Crystal record: CoAsS4 (C2/m)

CoAsS4 was derived from MnAsS4 (C2/m) by replacing Mn by Co.

We optimised the atoms and lattice with plane-wave r2SCAN+rVV10 in our DFT code, keeping the symmetry. We then ran the hybrid HSE06 (our DFT code) and MS-PBEl (VASP) on the result. For comparison we relaxed it with rVV10 (our DFT code).

Computing times, on virtual CPUs of a shared AMD EPYC server
Method | k-points | One run
r2SCAN+rVV10 (our DFT code) | 11×6×11 | 98 s on 1 CPU
rVV10 (our DFT code) | 11×6×11 | 58 s on 1 CPU
MS-PBEl (VASP) | 11×6×11 | not given
r2SCAN (our DFT code) | 11×6×11 | 55 s on 1 CPU
HSE06 (our DFT code) | 10×6×10 | 49 s on 8 CPUs
PBEsol+DMFT (w2dynamics) | 10×6×10 | not given
One run is the wall time to compute the 6-atom cell from scratch, at fixed geometry with those k-points, plus any analysis of its bands, orbitals and charges, which differs between methods. DMFT's k-points and times are for primitive cells, which can have fewer atoms, and one run covers its bands and all the iterations of its loop.

The properties listed below are for a state with no moment on Co. The formation energy's elemental references include the S8 molecule. MS-PBEl is a meta-GGA “made simple”, meant for molecules on metals. MS-PBEl typically makes a semiconductor's gap 0.7 eV too narrow.

The crystal is monoclinic (C2/m). Its primitive cell in POSCAR format:
CoAsS4
1.0
0 3.3464 0
-0.8897 0 5.7115
5.7132 -1.6732 -0.1227
S Co As
4 1 1
Direct
0.1182 0.3548 0.2365
0.8818 0.6452 0.7635
0.391 0.119 0.7821
0.609 0.881 0.2179
0 0 0
0.5 0.5 0

Co has 6 S at 2.25 to 2.26 Å; As has 6 S at 2.33 to 2.39 Å.

At 0 K, r2SCAN+rVV10 finds no imaginary vibration at the zone centre.

Band gap (eV): r2SCAN+rVV10 gives 0.53, HSE06 gives 0.71, rVV10 gives 0.13, MS-PBEl gives 0.48
Formation energy (eV/atom): r2SCAN+rVV10 gives −0.358, rVV10 gives −0.315
Volume per atom (Å³): r2SCAN+rVV10 gives 18.14, rVV10 gives 18.64
Bulk modulus (GPa): rVV10 gives 48
Harmonic-mean electron mass (m_e): r2SCAN+rVV10 gives 2.116, HSE06 gives 1.057, MS-PBEl gives 1.882
Harmonic-mean hole mass (m_e): r2SCAN+rVV10 gives 0.88, HSE06 gives 0.70, MS-PBEl gives 0.80

In r2SCAN+rVV10 the gap is indirect; the valence edge is mainly S p; the conduction edge is mainly S p and Co d. Rev-vdW-DF2 in the program VASP disagrees on the harmonic-mean electron mass, giving 2.968 m_e. Dynamical mean-field theory (PBEsol+DMFT in w2dynamics; U = 7.3 eV and J = 0.88 eV on Co d; a static U of 2 eV on As p and 3 eV on S p) describes the paramagnet at 600 K. Such results depend on U and J, and a gap is typically 0.6 eV off. The paramagnet is an insulator, whose states are 40% Co d just below the gap and 31% just above. It has a gap of about 0.6 eV and no large unscreened d moment.